Relaxed structures: U2NBiTe2

In U2NBiTe2, every Te atom was replaced by S or Se. Each began in the structure of U2NBiTe2, and the atoms and the lattice relaxed within its symmetry.

U2NBiTe2 (P-4m2), spin-polarized, unstable to distortion according to a learned potential, relaxed in rVV10 (our DFT code):
{"group": "P-4m2", "cell": {"a": 4.117, "c": 9.315}, "sites": [["Bi", "1b", 0.5, 0.5, 0], ["N", "1a", 0, 0, 0], ["Te", "2g", 0, 0.5, 0.3751], ["U", "2g", 0, 0.5, 0.752]]}

U2NBiTe2 (P-4m2), spin-polarized, unstable to distortion according to a learned potential, relaxed in r2SCAN (VASP):
{"group": "P-4m2", "cell": {"a": 4.058, "c": 9.45}, "sites": [["Bi", "1b", 0.5, 0.5, 0], ["N", "1a", 0, 0, 0], ["Te", "2g", 0, 0.5, 0.3762], ["U", "2g", 0, 0.5, 0.7516]]}

U2NBiS2 (P-4m2), spin-polarized, unstable to distortion according to a learned potential, relaxed in rVV10 (our DFT code):
{"group": "P-4m2", "cell": {"a": 3.827, "c": 8.557}, "sites": [["Bi", "1b", 0.5, 0.5, 0], ["N", "1a", 0, 0, 0], ["S", "2g", 0, 0.5, 0.369], ["U", "2g", 0, 0.5, 0.7039]]}

U2NBiS2 (P-4m2), spin-polarized, unstable to distortion according to a learned potential, relaxed in r2SCAN (VASP):
{"group": "P-4m2", "cell": {"a": 3.811, "c": 8.678}, "sites": [["Bi", "1b", 0.5, 0.5, 0], ["N", "1a", 0, 0, 0], ["S", "2g", 0, 0.5, 0.3745], ["U", "2g", 0, 0.5, 0.7119]]}

U2NBiSe2 (P-4m2), spin-polarized, unstable to distortion according to a learned potential, relaxed in rVV10 (our DFT code):
{"group": "P-4m2", "cell": {"a": 3.949, "c": 8.914}, "sites": [["Bi", "1b", 0.5, 0.5, 0], ["N", "1a", 0, 0, 0], ["Se", "2g", 0, 0.5, 0.3738], ["U", "2g", 0, 0.5, 0.7268]]}

U2NBiSe2 (P-4m2), spin-polarized, unstable to distortion according to a learned potential, relaxed in r2SCAN (VASP):
{"group": "P-4m2", "cell": {"a": 3.912, "c": 8.947}, "sites": [["Bi", "1b", 0.5, 0.5, 0], ["N", "1a", 0, 0, 0], ["Se", "2g", 0, 0.5, 0.3754], ["U", "2g", 0, 0.5, 0.7275]]}
